Computed properties of NaCa3Bi2H (Immm)

The starting structure is a calculated one from the Alexandria database (agm004760216).

Method
The geometry is from r2SCAN (our DFT code, 500 eV cutoff) under symmetry constraints. Single-point runs followed with the hybrid HSE06 (our DFT code). Values from PBEsol (our DFT code) and r2SCAN+SOC (our DFT code) follow a separate relaxation.

Computing times, on virtual CPUs of a shared AMD EPYC server
Method | k-points | One run
r2SCAN (our DFT code) | 6×6×6 | 59 s on 1 CPU
r2SCAN (GPAW) | 6×6×6 | not given
PBEsol (our DFT code) | 6×6×6 | 32 s on 1 CPU
TM (VASP) | 6×6×6 | not given
r2SCAN+SOC (our DFT code) | 6×6×6 | 66 s on 2 CPUs
HSE06 (our DFT code) | 3×3×3 | 40 s on 1 CPU
HISS+SOC (our DFT code) | 3×3×3 | 2.6 min on 2 CPUs
HSE06 (VASP) | 3×3×3 | not given
One run is the wall time to compute the 7-atom cell from scratch, at fixed geometry with those k-points, plus any analysis of its bands, orbitals and charges, which differs between methods.

Structure
data_NaCa3Bi2H
_symmetry_space_group_name_H-M 'Immm'
_symmetry_Int_Tables_number 71
_cell_length_a 4.622
_cell_length_b 4.753
_cell_length_c 17.018
_cell_angle_alpha 90
_cell_angle_beta 90
_cell_angle_gamma 90
loop_
_atom_site_label
_atom_site_fract_x
_atom_site_fract_y
_atom_site_fract_z
H1 0.5 0 0
Na1 0 0 0
Ca1 0 0 0.5
Ca2 0.5 0 0.1735
Bi1 0 0.5 0.1368

Properties
Property | Method and value
Band gap (eV) | r2SCAN gives 1.23, HSE06 gives 1.48, PBEsol gives 0.82, r2SCAN+SOC gives 0.86
Formation energy (eV/atom) | r2SCAN gives −0.912, PBEsol gives −0.781, r2SCAN+SOC gives −0.889
Volume per atom (Å³) | r2SCAN gives 26.71, PBEsol gives 26.00, r2SCAN+SOC gives 26.63
Bulk modulus (GPa) | PBEsol gives 37
Harmonic-mean electron mass (m_e) | r2SCAN gives 0.580, PBEsol gives 0.544
Harmonic-mean hole mass (m_e) | r2SCAN gives 0.39, PBEsol gives 0.36
Shear modulus (GPa) | PBEsol gives 27
Debye temperature from elasticity (K) | PBEsol gives 255
Highest TO phonon at Γ (cm⁻¹) | PBEsol gives 886

In r2SCAN the gap is indirect; the valence edge is mainly Bi p.

Stability
At 0 K, PBEsol finds it unstable, with imaginary vibration at the zone centre (down to 93i cm⁻¹).